Tetragonal Co2NiIn3 from first principles

Co2NiIn3 was derived from Co2NiAl3 (P4/mmm) by replacing Al by In, then rearranging the Co and Ni atoms into a pattern of space group I4/mmm.

Structure relaxed by PBEsol in the program VASP. Also run on that structure: r2SCAN (GPAW) and MS1 (VASP). Relaxed separately: the machine-learned potential MACE-MPA-0.

Computing times, on virtual CPUs of a shared Intel Xeon server
Method | k-points | One run
PBEsol (VASP) | 7×7×7 | not given
r2SCAN (GPAW) | 7×7×7 | 53 min on 8 CPUs
MS1 (VASP) | 7×7×7 | not given
MACE-MPA-0 | n/a | under 1 s on 1 CPU
PBEsol+DMFT (w2dynamics) | 8×8×8 | not given
One run is the wall time to compute the 12-atom cell from scratch, at fixed geometry with those k-points, plus any analysis of its bands, orbitals and charges, which differs between methods. DMFT's k-points and times are for primitive cells, which can have fewer atoms, and one run covers its bands and all the iterations of its loop.

MS1 is a meta-GGA “made simple”, with one fitted parameter. The density of states is a broadened average over interpolated bands, and can be 20% or more from the value at the Fermi level itself. The spins were started parallel, and another order may lie lower.

Property | Method and value
Formation energy (eV/atom) | PBEsol gives 0.019, MACE-MPA-0 gives 0.053
Spin moment per atom (μB) | PBEsol gives 0.22, r2SCAN gives 0.36, MS1 gives 0.40
Volume per atom (Å³) | PBEsol gives 14.72, MACE-MPA-0 gives 15.39
Bulk modulus (GPa) | MACE-MPA-0 gives 124
Density of states within 0.4 eV of E_F (states/eV per atom) | PBEsol gives 0.72, r2SCAN gives 0.43, MS1 gives 0.39

It has no band gap in PBEsol, and the states at the Fermi level are mainly Co d. Dynamical mean-field theory (PBEsol+DMFT in w2dynamics; U = 7.3 eV and J = 0.88 eV on Co d; U = 8.5 eV and J = 0.93 eV on Ni d) describes the paramagnet at 600 K. Such results depend on U and J. The paramagnet is a Fermi liquid. It has a mass enhancement of 1.8 and no large unscreened d moment.

At 0 K, MACE-MPA-0 finds no imaginary vibration in a supercell of 48 atoms. In PBEsol another ordering, of space group P4/mmm, lies 6 meV/atom lower.

Tetragonal, I4/mmm (No. 139), with a = 4.371 Å, c = 18.490 Å
In 8g (0, 1/2, 0.0828), 4d (0, 1/2, 1/4)
Co 2a (0, 0, 0), 2b (0, 0, 1/2), 4e (0, 0, 0.1660)
Ni 4e (0, 0, 0.3327)